Relaxed structures: Al

Hydrostatic pressure was applied to Al. The atoms and the lattice relaxed at each pressure.

Al (Fm-3m), at 9 GPa, relaxed in PBEsol (our DFT code):
{"group": "Fm-3m", "cell": {"a": 3.897}, "sites": [["Al", "4a", 0, 0, 0]]}

Al (Fm-3m), at 9 GPa, relaxed in PBE (VASP):
{"group": "Fm-3m", "cell": {"a": 3.916}, "sites": [["Al", "4a", 0, 0, 0]]}

Al (Fm-3m), at 12 GPa, relaxed in PBE (VASP):
{"group": "Fm-3m", "cell": {"a": 3.885}, "sites": [["Al", "4a", 0, 0, 0]]}
